Relaxed structures: NaGdSe2

The amount of S in NaGdSe2 was varied, by putting it in place of one Se atom in cells of 28, 16 and 8 atoms. In each cell the atoms and the lattice relaxed.

S substituting for Se in NaGdSe2 (R-3m), 7.14% S, spin-polarized, relaxed in PBEsol:
{"group": "R3", "cell": {"a": 10.902, "c": 20.558}, "sites": [["Gd", "3a", 0, 0, 0.0709], ["Gd", "9b", 0.0485, 0.2387, 0.7379], ["Gd", "9b", 0.1457, 0.7134, 0.0705], ["Na", "3a", 0, 0, 0.5712], ["Na", "9b", 0.0459, 0.2321, 0.2393], ["Na", "9b", 0.1429, 0.7149, 0.571], ["S", "3a", 0, 0, 0.333], ["Se", "3a", 0, 0, 0.8153], ["Se", "9b", 0.047, 0.2387, 0.4824], ["Se", "9b", 0.0484, 0.2391, 0.9933], ["Se", "9b", 0.1418, 0.7126, 0.8152], ["Se", "9b", 0.1429, 0.7154, 0.3269]]}

S substituting for Se in NaGdSe2 (R-3m), 7.14% S, spin-polarized, relaxed in r2SCAN:
{"group": "R3", "cell": {"a": 11.018, "c": 20.72}, "sites": [["Gd", "3a", 0, 0, 0.3577], ["Gd", "9b", 0.0468, 0.8124, 0.0247], ["Gd", "9b", 0.1431, 0.428, 0.3573], ["Na", "3a", 0, 0, 0.8573], ["Na", "9b", 0.0481, 0.8095, 0.5242], ["Na", "9b", 0.1468, 0.434, 0.856], ["S", "3a", 0, 0, 0.096], ["Se", "3a", 0, 0, 0.613], ["Se", "9b", 0.0461, 0.8086, 0.2797], ["Se", "9b", 0.0488, 0.8096, 0.7686], ["Se", "9b", 0.1419, 0.428, 0.6126], ["Se", "9b", 0.1426, 0.4275, 0.1022]]}

S substituting for Se in NaGdSe2 (R-3m), 12.5% S, spin-polarized, relaxed in PBEsol:
{"group": "R3m", "cell": {"a": 8.226, "c": 20.523}, "sites": [["Gd", "3a", 0, 0, 0.0006], ["Gd", "9b", 0.1683, 0.3365, 0.3344], ["Na", "3a", 0, 0, 0.5007], ["Na", "9b", 0.0051, 0.5025, 0.4991], ["S", "3a", 0, 0, 0.7383], ["Se", "3a", 0, 0, 0.2569], ["Se", "9b", 0.0001, 0.5001, 0.7453], ["Se", "9b", 0.1672, 0.3344, 0.589]]}

S substituting for Se in NaGdSe2 (R-3m), 12.5% S, spin-polarized, relaxed in r2SCAN:
{"group": "R3m", "cell": {"a": 8.312, "c": 20.678}, "sites": [["Gd", "3a", 0, 0, 0.0005], ["Gd", "9b", 0.1682, 0.3364, 0.3344], ["Na", "3a", 0, 0, 0.5006], ["Na", "9b", 0.0045, 0.5022, 0.4993], ["S", "3a", 0, 0, 0.7388], ["Se", "3a", 0, 0, 0.2566], ["Se", "9b", 0.0002, 0.5001, 0.7455], ["Se", "9b", 0.1671, 0.3343, 0.5887]]}

S substituting for Se in NaGdSe2 (R-3m), 25% S, spin-polarized, relaxed in PBEsol:
8
Lattice="4.0924 0 0 -2.0462 -3.5441 0 0 -2.3628 -13.603" pbc="T T T"
Se 0 -4.726 -11.845
Gd 2.046 -3.544 -10.23
Se 0 -2.363 -8.621
Na 2.046 -1.181 -6.761
Se 2.046 -3.544 -4.92
Gd 0 -2.363 -3.294
S 2.046 -1.181 -1.856
Na 2.046 -3.544 -0.084

S substituting for Se in NaGdSe2 (R-3m), 25% S, spin-polarized, relaxed in r2SCAN:
8
Lattice="4.1358 0 0 -2.0679 -3.5817 0 0 -2.3878 -13.7039" pbc="T T T"
Se 0 -4.776 -11.938
Gd 2.068 -3.582 -10.305
Se 0 -2.388 -8.679
Na 2.068 -1.194 -6.812
Se 2.068 -3.582 -4.966
Gd 0 -2.388 -3.324
S 2.068 -1.194 -1.861
Na 2.068 -3.582 -0.079
